Relaxed structures: Ga2GeSiO7

Films of Ga2GeSiO7 with (010) faces were cut to different thicknesses. Each has the bulk's composition, and bare surfaces. Indices refer to the conventional cell of the ordered crystal (Cm). The in-plane lattice was held at the bulk's, and all atoms relaxed.

The (010) surface of Ga2GeSiO7 (Cm), 4.1 Å film, relaxed in PBE:
11
Lattice="4.9964 0.0002 0 -2.1559 6.2222 0 0 0 16.1229" pbc="T T F"
O 3.669 1.439 6.559
O -0.751 4.76 6.701
Ga -2.139 6.193 6.762
O 1.189 0.714 8.061
Ge 2.648 1.79 8.061
O 1.242 3.129 8.061
Si 0.237 4.495 8.061
O 1.596 5.532 8.061
O -0.751 4.76 9.422
Ga -2.139 6.193 9.36
O 3.669 1.439 9.564

The (010) surface of Ga2GeSiO7 (Cm), 8.1 Å film, relaxed in PBE:
22
Lattice="4.9964 0.0002 0 -2.1559 6.2222 0 0 0 20.1822" pbc="T T F"
O 3.648 1.253 6.519
O -0.597 4.974 6.572
Ga -2.094 6.12 6.945
O 1.463 3.165 7.233
Ge 2.478 1.76 7.776
Si 0.433 4.397 7.76
O 1.666 5.476 8.221
O 1.023 0.775 8.301
O -0.434 4.179 9.092
O 3.356 1.789 9.396
Ga 4.681 0.336 9.73
Ga 3.603 3.447 10.452
O 2.278 4.9 10.786
O 0.644 1.068 11.09
O -0.055 3.886 11.882
O 2.744 2.365 11.962
Si 1.511 1.286 12.422
Ge 1.4 4.871 12.406
O 2.541 0.054 12.95
Ga -1.016 3.009 13.237
O 0.481 1.863 13.61
O 2.57 4.364 13.664

The (010) surface of Ga2GeSiO7 (Cm), 12.2 Å film, relaxed in PBE:
33
Lattice="4.9964 0.0002 0 -2.1559 6.2222 0 0 0 24.2415" pbc="T T F"
O 3.648 1.227 6.502
O -0.648 4.823 6.644
Ga 2.892 6.051 6.909
O 1.478 3.138 7.231
Ge 2.475 1.73 7.762
Si 0.444 4.335 7.81
O 1.035 0.708 8.231
O 1.644 5.472 8.186
O -0.257 4.11 9.239
O 3.315 1.772 9.406
Ga 4.673 0.343 9.664
Ga 3.72 3.346 10.547
O 2.41 4.887 10.677
O 0.621 1.407 10.819
O 2.75 0.195 12.121
Si 1.573 1.338 12.121
O 2.538 2.736 12.121
O -0.159 3.797 12.121
Ge 1.332 4.793 12.121
O 0.621 1.407 13.423
O 2.41 4.887 13.564
Ga 3.72 3.346 13.694
Ga 4.673 0.343 14.577
O 3.315 1.772 14.835
O -0.257 4.11 15.002
O 1.035 0.708 16.01
O 1.644 5.472 16.055
Si 0.444 4.335 16.431
Ge 2.475 1.73 16.48
O 1.478 3.138 17.01
Ga 2.892 6.051 17.332
O -0.648 4.823 17.598
O 3.648 1.227 17.739
